Relaxed structures: VP

In VP, every V atom was replaced by Ti, Ta or W. Each began in the structure of VP, and the atoms and the lattice relaxed within its symmetry.

TiP (P63/mmc), relaxed in PBEsol (our DFT code):
{"group": "P6_3/mmc", "cell": {"a": 3.445, "c": 5.968}, "sites": [["P", "2c", "1/3", "2/3", 0.25], ["Ti", "2a", 0, 0, 0]]}

TiP (P63/mmc), relaxed in PBE (VASP):
{"group": "P6_3/mmc", "cell": {"a": 3.497, "c": 5.992}, "sites": [["P", "2c", "1/3", "2/3", 0.25], ["Ti", "2a", 0, 0, 0]]}

TiP (P63/mmc), relaxed in r2SCAN (our DFT code):
{"group": "P6_3/mmc", "cell": {"a": 3.512, "c": 5.932}, "sites": [["P", "2c", "1/3", "2/3", 0.25], ["Ti", "2a", 0, 0, 0]]}

TaP (P63/mmc), relaxed in PBEsol (our DFT code):
{"group": "P6_3/mmc", "cell": {"a": 3.257, "c": 6.696}, "sites": [["P", "2c", "1/3", "2/3", 0.25], ["Ta", "2a", 0, 0, 0]]}

TaP (P63/mmc), relaxed in r2SCAN (our DFT code):
{"group": "P6_3/mmc", "cell": {"a": 3.294, "c": 6.676}, "sites": [["P", "2c", "1/3", "2/3", 0.25], ["Ta", "2a", 0, 0, 0]]}

WP (P63/mmc), relaxed in PBEsol (our DFT code):
{"group": "P6_3/mmc", "cell": {"a": 3.195, "c": 6.437}, "sites": [["P", "2c", "1/3", "2/3", 0.25], ["W", "2a", 0, 0, 0]]}

TaP (P63/mmc), held on the lattice of VP, relaxed in PBEsol (our DFT code):
{"group": "P6_3/mmc", "cell": {"a": 3.083, "c": 6.252}, "sites": [["P", "2c", "1/3", "2/3", 0.25], ["Ta", "2a", 0, 0, 0]]}

TaP (P63/mmc), held on the lattice of VP, relaxed in PBE (VASP):
{"group": "P6_3/mmc", "cell": {"a": 3.138, "c": 6.27}, "sites": [["P", "2c", "1/3", "2/3", 0.25], ["Ta", "2a", 0, 0, 0]]}

TaP (P63/mmc), held on the lattice of VP, relaxed in r2SCAN (our DFT code):
{"group": "P6_3/mmc", "cell": {"a": 3.149, "c": 6.186}, "sites": [["P", "2c", "1/3", "2/3", 0.25], ["Ta", "2a", 0, 0, 0]]}
